Relaxed structures: InAl4As4Sb

A uniaxial stress strained InAl4As4Sb along [100]. Positive strain is tensile. Indices refer to the conventional cell of the ordered crystal (Imm2). On the tetragonal axes of the simpler crystal in which Al and In aren't told apart, [100] is of the type <100>. The atoms and the rest of the lattice relaxed, so that the only stress is the imposed one.

InAl4As4Sb (Imm2), -2.4% uniaxial strain along [100], relaxed in LDA (VASP):
{"group": "Imm2", "cell": {"a": 4.017, "b": 4.118, "c": 29.419}, "sites": [["Al", "2a", 0, 0, 0.2082], ["Al", "2a", 0, 0, 0.3964], ["Al", "2a", 0, 0, 0.5979], ["Al", "2a", 0, 0, 0.8024], ["As", "2b", 0, 0.5, 0.0507], ["As", "2b", 0, 0.5, 0.2546], ["As", "2b", 0, 0.5, 0.442], ["As", "2b", 0, 0.5, 0.8486], ["In", "2a", 0, 0, 0.9971], ["Sb", "2b", 0, 0.5, 0.6522]]}

InAl4As4Sb (Imm2), -1.2% uniaxial strain along [100], relaxed in LDA (VASP):
{"group": "Imm2", "cell": {"a": 4.066, "b": 4.117, "c": 29.244}, "sites": [["Al", "2b", 0, 0.5, 0.208], ["Al", "2b", 0, 0.5, 0.3962], ["Al", "2b", 0, 0.5, 0.5977], ["Al", "2b", 0, 0.5, 0.8022], ["As", "2a", 0, 0, 0.0508], ["As", "2a", 0, 0, 0.2548], ["As", "2a", 0, 0, 0.4421], ["As", "2a", 0, 0, 0.8488], ["In", "2b", 0, 0.5, 0.9968], ["Sb", "2a", 0, 0, 0.6525]]}

InAl4As4Sb (Imm2), +1.2% uniaxial strain along [100], relaxed in LDA (VASP):
{"group": "Imm2", "cell": {"a": 4.115, "b": 4.165, "c": 28.882}, "sites": [["Al", "2b", 0, 0.5, 0.198], ["Al", "2b", 0, 0.5, 0.4028], ["Al", "2b", 0, 0.5, 0.6042], ["Al", "2b", 0, 0.5, 0.7922], ["As", "2a", 0, 0, 0.0577], ["As", "2a", 0, 0, 0.2447], ["As", "2a", 0, 0, 0.4488], ["As", "2a", 0, 0, 0.6508], ["In", "2b", 0, 0.5, 0.0037], ["Sb", "2a", 0, 0, 0.8471]]}

InAl4As4Sb (Imm2), +2.4% uniaxial strain along [100], relaxed in LDA (VASP):
{"group": "Imm2", "cell": {"a": 4.114, "b": 4.214, "c": 28.695}, "sites": [["Al", "2b", 0, 0.5, 0.1982], ["Al", "2b", 0, 0.5, 0.403], ["Al", "2b", 0, 0.5, 0.6044], ["Al", "2b", 0, 0.5, 0.7924], ["As", "2a", 0, 0, 0.0575], ["As", "2a", 0, 0, 0.2444], ["As", "2a", 0, 0, 0.4486], ["As", "2a", 0, 0, 0.6506], ["In", "2b", 0, 0.5, 0.004], ["Sb", "2a", 0, 0, 0.8469]]}

InAl4As4Sb (Imm2), +2.4% uniaxial strain along [100], other dimensions held, relaxed in LDA (VASP):
{"group": "Imm2", "cell": {"a": 4.116, "b": 4.214, "c": 29.065}, "sites": [["Al", "2b", 0, 0.5, 0.1982], ["Al", "2b", 0, 0.5, 0.4029], ["Al", "2b", 0, 0.5, 0.6043], ["Al", "2b", 0, 0.5, 0.7925], ["As", "2a", 0, 0, 0.0574], ["As", "2a", 0, 0, 0.2445], ["As", "2a", 0, 0, 0.4487], ["As", "2a", 0, 0, 0.6506], ["In", "2b", 0, 0.5, 0.0039], ["Sb", "2a", 0, 0, 0.847]]}
